Relaxed structures: In3AlN3As

In In3AlN3As, one As atom in 4 was replaced by C, P or Te. All runs used one cell of 32 atoms, in which the atoms and the lattice relaxed.

In3AlN3As (Pm), relaxed in r2SCAN:
{"group": "Pm", "cell": {"a": 5.568, "b": 3.537, "c": 7.129, "beta": 91.31}, "sites": [["Al", "1a", 0.0033, 0, 0.1587], ["As", "1b", 0.3992, 0.5, 0.6352], ["In", "1a", 0.4999, 0, 0.8896], ["In", "1b", 0.5241, 0.5, 0.2795], ["In", "1b", 0.9554, 0.5, 0.7379], ["N", "1a", 0.3485, 0, 0.1601], ["N", "1a", 0.8891, 0, 0.8974], ["N", "1b", 0.9005, 0.5, 0.2417]]}

In3AlN3As (Pm), relaxed in PBEsol:
{"group": "Pm", "cell": {"a": 5.572, "b": 3.449, "c": 7.205, "beta": 92.16}, "sites": [["Al", "1a", 0.0062, 0, 0.1582], ["As", "1b", 0.3918, 0.5, 0.6309], ["In", "1a", 0.5029, 0, 0.8957], ["In", "1b", 0.5321, 0.5, 0.2826], ["In", "1b", 0.9415, 0.5, 0.7267], ["N", "1a", 0.3516, 0, 0.1602], ["N", "1a", 0.8896, 0, 0.8996], ["N", "1b", 0.9043, 0.5, 0.246]]}

In3AlN3As (Pm), relaxed in r2SCAN+D3(BJ) (doubtful: it relaxed to a cell whose proportions differ from the given one's by over 8%):
{"group": "Pm", "cell": {"a": 5.766, "b": 3.542, "c": 6.481, "beta": 90.99}, "sites": [["Al", "1a", 0.0134, 0, 0.1637], ["As", "1b", 0.3806, 0.5, 0.6469], ["In", "1a", 0.5197, 0, 0.8866], ["In", "1b", 0.5239, 0.5, 0.2866], ["In", "1b", 0.9406, 0.5, 0.6733], ["N", "1a", 0.3455, 0, 0.1712], ["N", "1a", 0.8926, 0, 0.88], ["N", "1b", 0.9037, 0.5, 0.2917]]}

In3AlN3As (Pm), relaxed in HSE06:
{"group": "Pm", "cell": {"a": 5.548, "b": 3.574, "c": 7.142, "beta": 90.75}, "sites": [["Al", "1a", 0.9997, 0, 0.1586], ["As", "1b", 0.402, 0.5, 0.6356], ["In", "1a", 0.4988, 0, 0.8851], ["In", "1b", 0.5189, 0.5, 0.2742], ["In", "1b", 0.9704, 0.5, 0.7569], ["N", "1a", 0.3472, 0, 0.1573], ["N", "1a", 0.8874, 0, 0.8973], ["N", "1b", 0.8957, 0.5, 0.235]]}

C substituting for As in In3AlN3As (Pm), 1 in 4, relaxed in r2SCAN (doubtful: the cells may differ in a second way, such as a distortion that only some of them made, so their differences needn't come from the stated change):
32
Lattice="5.7395 0 6.3703 -5.7737 6.9442 0.0198 -5.7737 -6.9443 0.0199" pbc="T T T"
Al -5.719 -3.462 1.031
N -3.785 0.046 1.036
Al 0.054 -0.01 1.011
N -3.785 3.426 1.036
N -3.803 -3.486 1.136
Al -5.696 0.03 1.082
Al -5.696 3.441 1.082
N -9.577 0.014 1.156
In -2.779 -1.694 1.795
In -2.678 1.736 1.819
In -2.779 5.166 1.795
N -6.353 -1.726 1.891
N -0.579 -1.746 1.871
N -6.431 1.736 1.928
N -0.504 1.736 1.885
In -2.938 -5.208 2.176
As -3.676 1.735 4.107
As -3.596 -1.545 4.161
In 0.056 1.736 4.238
C 2.242 1.736 4.196
As -3.596 5.017 4.161
In -0.385 -1.755 4.266
In -6.158 -1.718 4.285
In -6.209 1.736 4.294
In -2.958 -3.587 5.478
In 2.815 0.114 5.458
N -0.762 -3.474 5.608
N -0.554 0.037 5.586
N 5.011 0.001 5.588
N -0.554 3.435 5.586
In -2.66 0.14 5.781
In -2.66 3.331 5.78

C substituting for As in In3AlN3As (Pm), 1 in 4, relaxed in PBEsol (doubtful: the cells may differ in a second way, such as a distortion that only some of them made, so their differences needn't come from the stated change):
32
Lattice="5.7414 0.0002 6.3591 -5.7791 6.8819 0.0232 -5.7794 -6.8821 0.0229" pbc="T T T"
Al -5.728 -3.428 1.037
N -3.782 0.042 1.023
Al 0.051 -0.014 1.014
N -3.781 3.399 1.023
N -3.805 -3.457 1.145
Al -5.694 0.032 1.096
Al -5.694 3.409 1.096
N -9.584 0.015 1.167
In -2.767 -1.679 1.797
In -2.662 1.72 1.789
In -2.767 5.119 1.796
N -6.356 -1.709 1.902
N -0.576 -1.732 1.879
N -6.438 1.72 1.937
N -0.5 1.72 1.89
In -2.933 -5.162 2.191
As -3.625 -1.436 4.144
As -3.706 1.723 4.073
As -3.625 4.876 4.143
In 0.062 1.72 4.216
C 2.242 1.72 4.194
In -6.181 -1.706 4.277
In -0.402 -1.735 4.255
In -6.244 1.72 4.306
In -2.984 -3.517 5.449
In 2.796 0.076 5.426
N -0.787 -3.434 5.606
N -0.542 0.042 5.577
N 4.993 -0.008 5.583
N -0.541 3.399 5.577
In -2.636 0.175 5.806
In -2.635 3.266 5.808

C substituting for As in In3AlN3As (Pm), 1 in 4, relaxed in r2SCAN+D3(BJ):
32
Lattice="5.7188 0 6.3463 -5.7539 6.9139 0.0207 -5.7539 -6.9139 0.0207" pbc="T T T"
Al -5.699 -3.445 1.03
N -3.772 0.046 1.035
Al 0.054 -0.012 1.009
N -3.772 3.41 1.035
N -3.79 -3.471 1.133
Al -5.675 0.032 1.081
Al -5.675 3.425 1.081
N -9.544 0.014 1.153
In -2.767 -1.687 1.789
In -2.664 1.728 1.814
In -2.767 5.144 1.789
N -6.328 -1.717 1.888
N -0.574 -1.74 1.868
N -6.41 1.728 1.92
N -0.498 1.728 1.884
In -2.927 -5.186 2.168
As -3.588 -1.527 4.144
As -3.675 1.728 4.088
As -3.588 4.984 4.144
In -0.388 -1.748 4.245
In 0.057 1.728 4.213
C 2.239 1.728 4.18
In -6.142 -1.71 4.265
In -6.201 1.728 4.281
In 2.799 0.107 5.437
In -2.955 -3.565 5.458
N -0.763 -3.456 5.591
N -0.546 0.038 5.563
N 4.991 -0.001 5.571
N -0.546 3.419 5.563
In -2.647 0.147 5.761
In -2.647 3.31 5.761

C substituting for As in In3AlN3As (Pm), 1 in 4, relaxed in HSE06 (doubtful: the cells may differ in a second way, such as a distortion that only some of them made, so their differences needn't come from the stated change):
32
Lattice="5.7194 0 6.3448 -5.7578 6.9424 0.0236 -5.7577 -6.9424 0.0236" pbc="T T T"
Al -5.703 -3.461 1.031
N -3.765 0.045 1.03
Al 0.055 -0.01 1.007
N -3.765 3.426 1.03
N -3.783 -3.485 1.135
Al -5.677 0.031 1.084
Al -5.677 3.44 1.084
N -9.541 0.013 1.158
In -2.775 -1.692 1.792
In -2.672 1.735 1.81
In -2.775 5.163 1.792
N -6.342 -1.726 1.9
N -0.584 -1.746 1.876
N -6.421 1.735 1.934
N -0.508 1.735 1.888
In -2.938 -5.207 2.175
As -3.593 -1.528 4.149
As -3.672 1.735 4.092
As -3.593 4.999 4.149
In 0.06 1.735 4.228
C 2.235 1.735 4.184
In -0.386 -1.755 4.256
In -6.143 -1.717 4.28
In -6.197 1.735 4.292
In 2.798 0.109 5.427
In -2.959 -3.58 5.45
N -0.769 -3.471 5.58
N -0.557 0.037 5.559
N 4.989 0 5.557
N -0.557 3.434 5.559
In -2.653 0.145 5.764
In -2.653 3.325 5.764

P substituting for As in In3AlN3As (Pm), 1 in 4, relaxed in r2SCAN (doubtful: the cells may differ in a second way, such as a distortion that only some of them made, so their differences needn't come from the stated change):
32
Lattice="5.6317 0 6.7132 -5.6336 7.25 -0.0012 -5.6336 -7.25 -0.0012" pbc="T T T"
Al -5.578 -3.72 1.087
N -3.667 -3.641 1.102
N -9.301 0.016 1.101
N -3.667 0.024 1.083
Al -5.58 0.103 1.087
Al 0.055 0.095 1.088
Al -5.58 3.522 1.087
N -3.667 3.601 1.083
N -6.197 -1.809 1.333
N -0.563 -1.816 1.334
In -2.686 -1.804 1.84
In -2.686 5.429 1.84
In -2.736 -5.438 1.914
In -2.694 1.813 1.857
N -6.178 1.813 2.002
N -0.511 1.813 2.009
P -3.4 -5.438 4.29
As -3.536 -1.803 4.299
As 2.098 -1.822 4.3
As -3.419 1.813 4.267
In -0.265 1.813 4.447
In -5.962 1.813 4.455
In -0.192 -1.819 5.565
In -0.192 5.444 5.565
In -2.797 -3.664 5.844
In 2.836 0.039 5.846
In -2.761 0.03 5.881
In -2.761 3.595 5.881
N -0.641 -7.021 5.977
N -0.641 -3.854 5.977
N -0.607 0.228 5.966
N -0.607 3.397 5.966

P substituting for As in In3AlN3As (Pm), 1 in 4, relaxed in PBEsol (doubtful: the cells may differ in a second way, such as a distortion that only some of them made, so their differences needn't come from the stated change):
32
Lattice="5.6038 0 6.6415 -5.6787 7.0629 0.0602 -5.6787 -7.0629 0.0602" pbc="T T T"
N -3.711 0.013 1.14
Al 0.042 0.014 1.098
N -3.711 3.519 1.14
Al -5.636 -3.546 1.158
N -3.712 -3.537 1.16
N -9.391 0.006 1.22
Al -5.636 0.027 1.162
Al -5.636 3.504 1.162
N -0.571 -1.771 1.623
N -6.25 -1.76 1.683
In -2.683 -1.758 1.898
In -2.709 1.766 1.922
In -2.758 -5.297 1.989
In -8.361 -1.773 1.958
N -0.54 1.766 1.998
N -6.257 1.766 2.051
As 2.125 -1.796 4.245
As -3.553 -1.735 4.305
As -3.559 1.766 4.3
P 2.161 1.766 4.278
In -0.339 1.766 4.449
In -6.101 1.766 4.531
In -0.31 -1.772 5.052
In -0.31 5.304 5.052
In -2.88 -3.558 5.927
In 2.799 0.026 5.867
N -0.673 0.139 5.945
N -0.673 3.392 5.945
N -0.716 -6.928 5.96
N -0.716 -3.666 5.96
In -2.829 0.041 5.973
In -2.829 3.491 5.973

P substituting for As in In3AlN3As (Pm), 1 in 4, relaxed in r2SCAN+D3(BJ) (doubtful: the cells may differ in a second way, such as a distortion that only some of them made, so their differences needn't come from the stated change):
32
Lattice="5.6012 0 6.6711 -5.6145 7.2176 0.0084 -5.6145 -7.2176 0.0084" pbc="T T T"
Al -5.559 -3.698 1.097
N -3.654 -3.622 1.107
N -9.269 0.013 1.115
N -3.654 0.022 1.086
Al -5.561 0.098 1.097
Al 0.056 0.089 1.088
Al -5.561 3.511 1.097
N -3.654 3.587 1.086
N -0.557 -1.807 1.345
N -6.171 -1.801 1.354
In -2.67 -1.795 1.842
In -2.67 5.404 1.842
In -2.727 -5.413 1.91
In -2.684 1.804 1.851
N -6.156 1.804 2.012
N -0.507 1.804 2.008
As -3.422 1.804 4.247
P -3.401 -5.413 4.273
As -3.54 -1.795 4.275
As 2.075 -1.814 4.266
In -5.958 1.804 4.43
In -0.281 1.804 4.414
In -0.206 -1.81 5.519
In -0.206 5.419 5.519
In -2.8 -3.646 5.821
In 2.814 0.037 5.813
N -0.647 -6.988 5.948
N -0.647 -3.838 5.948
In -2.765 0.029 5.857
N -0.615 0.228 5.936
N -0.615 3.381 5.936
In -2.765 3.58 5.857

P substituting for As in In3AlN3As (Pm), 1 in 4, relaxed in HSE06 (doubtful: the cells may differ in a second way, such as a distortion that only some of them made, so their differences needn't come from the stated change):
32
Lattice="5.6248 0 6.7028 -5.6205 7.2498 -0.0064 -5.6205 -7.2498 -0.0064" pbc="T T T"
Al -5.566 -3.727 1.073
N -3.652 -3.643 1.095
N -9.273 0.018 1.089
N -3.653 0.027 1.074
Al -5.569 0.11 1.073
Al 0.054 0.102 1.08
Al -5.569 3.514 1.073
N -3.653 3.598 1.074
N -6.191 -1.811 1.31
N -0.571 -1.814 1.316
In -2.688 -1.803 1.827
In -2.688 5.428 1.827
In -2.732 -5.437 1.911
In -2.692 1.812 1.853
N -6.17 1.812 2.002
N -0.517 1.812 2.012
P -3.389 -5.437 4.284
As -3.521 -1.803 4.293
As 2.1 -1.822 4.299
As -3.404 1.812 4.259
In -5.935 1.812 4.447
In -0.255 1.812 4.445
In -0.176 -1.817 5.578
In -0.176 5.442 5.578
In -2.78 -3.665 5.826
In 2.841 0.04 5.833
In -2.745 0.029 5.864
N -0.602 0.225 5.943
N -0.602 3.4 5.943
In -2.745 3.596 5.864
N -0.634 -7.022 5.952
N -0.634 -3.853 5.952

Te substituting for As in In3AlN3As (Pm), 1 in 4, relaxed in r2SCAN:
32
Lattice="5.4403 0 7.2597 -5.5296 7.1229 0.0815 -5.5296 -7.1229 0.0815" pbc="T T T"
Al -0.006 0.013 1.138
Al -5.536 -3.575 1.22
N -3.612 -3.538 1.182
Al -5.526 -0.01 1.228
Al -5.526 3.572 1.228
N -9.142 -0.024 1.264
N -3.605 -0.008 1.262
N -3.605 3.569 1.262
N -0.577 -1.77 1.722
N -0.582 1.781 1.708
N -6.106 -1.792 1.804
N -6.068 1.781 1.783
In -8.149 1.781 1.938
In -2.654 -1.798 2.115
In -2.658 1.781 2.116
In -2.654 5.36 2.115
Te -3.402 -5.342 4.58
As -3.301 1.781 4.723
As -3.366 -1.835 4.756
As -3.366 5.397 4.756
In -0.326 -5.342 5.376
In -0.518 1.781 5.456
In -0.283 -1.782 5.558
In -0.283 5.344 5.558
In -2.881 -0.044 6.546
N 4.855 0.028 6.541
In -2.881 3.606 6.546
N -0.674 -3.59 6.623
In 2.711 -0.053 6.594
In -2.818 -3.508 6.675
N -0.696 -0.007 6.651
N -0.696 3.568 6.651

Te substituting for As in In3AlN3As (Pm), 1 in 4, relaxed in PBEsol:
32
Lattice="5.3831 0 7.2907 -5.5178 6.9855 0.1166 -5.5178 -6.9855 0.1166" pbc="T T T"
Al -0.002 0.005 1.145
N -3.598 -3.462 1.207
Al -5.52 -3.498 1.261
N -9.116 -0.031 1.323
Al -5.512 -0.018 1.274
N -3.591 -0.006 1.31
Al -5.512 3.511 1.274
N -3.591 3.499 1.31
N -0.576 1.746 1.74
N -0.572 -1.734 1.772
N -6.089 -1.758 1.889
N -6.05 1.746 1.851
In -8.117 1.746 2.011
In -2.633 -1.765 2.167
In -2.632 1.746 2.18
In -2.633 5.258 2.167
Te -3.45 -5.239 4.608
As 2.114 -1.653 4.667
As -3.403 -1.84 4.783
As -3.36 1.746 4.773
In -0.394 -5.239 5.425
In -0.393 -1.753 5.488
In -0.562 1.746 5.53
In -0.393 5.246 5.488
In -2.917 -0.064 6.646
N 4.807 0.015 6.577
In -2.917 3.556 6.646
N -0.71 -3.508 6.694
N -0.734 -0.03 6.724
In 2.672 -0.039 6.683
N -0.734 3.522 6.724
In -2.846 -3.454 6.8

Te substituting for As in In3AlN3As (Pm), 1 in 4, relaxed in r2SCAN+D3(BJ) (doubtful: the cells may differ in a second way, such as a distortion that only some of them made, so their differences needn't come from the stated change):
32
Lattice="5.3816 0 7.1055 -5.519 7.0961 0.1166 -5.519 -7.0961 0.1166" pbc="T T T"
Al 0.008 0.01 1.131
Al -5.511 -3.558 1.247
N -3.594 -3.526 1.207
N -9.113 -0.022 1.324
Al -5.499 -0.027 1.262
N -3.585 -0.009 1.27
Al -5.499 3.575 1.262
N -3.585 3.557 1.27
N -0.567 1.774 1.698
N -0.554 -1.757 1.759
N -6.029 1.774 1.825
N -6.073 -1.792 1.876
In -8.106 1.774 1.979
In -2.634 -1.788 2.12
In -2.637 1.774 2.114
In -2.634 5.336 2.12
Te -3.529 -5.322 4.517
As 2.099 -1.712 4.559
As -3.42 -1.836 4.676
As -3.352 1.774 4.669
In -0.368 -5.322 5.288
In -0.393 -1.774 5.327
In -0.393 5.322 5.327
In -0.591 1.774 5.437
N 4.809 0.008 6.379
N -0.71 -3.556 6.496
In -2.938 -0.065 6.457
N -0.75 -0.044 6.548
In 2.667 -0.045 6.454
In -2.938 3.613 6.457
N -0.75 3.592 6.548
In -2.852 -3.503 6.571

Te substituting for As in In3AlN3As (Pm), 1 in 4, relaxed in HSE06:
32
Lattice="5.4504 0 7.2697 -5.5158 7.1552 0.0636 -5.5158 -7.1552 0.0636" pbc="T T T"
Al -0.013 0.02 1.137
Al -5.529 -3.598 1.201
N -3.601 -3.557 1.158
N -9.116 -0.02 1.221
Al -5.52 -0.002 1.208
N -3.593 -0.004 1.239
Al -5.52 3.579 1.208
N -3.593 3.582 1.239
N -6.103 -1.799 1.749
N -0.587 -1.778 1.685
N -0.586 1.789 1.708
N -6.066 1.789 1.763
In -8.14 1.789 1.893
In -2.655 -1.807 2.077
In -2.657 1.789 2.088
In -2.655 5.385 2.077
Te -3.363 -5.366 4.571
As -3.345 -1.847 4.75
As -3.259 1.789 4.712
As -3.345 5.424 4.75
In -0.275 -5.366 5.405
In -0.476 1.789 5.467
In -0.217 -1.791 5.651
In -0.217 5.369 5.651
In -2.847 -0.046 6.513
N 4.857 0.04 6.546
In -2.847 3.624 6.513
N -0.659 -3.617 6.609
In -2.793 -3.525 6.643
In 2.723 -0.053 6.58
N -0.674 0.007 6.636
N -0.674 3.571 6.636
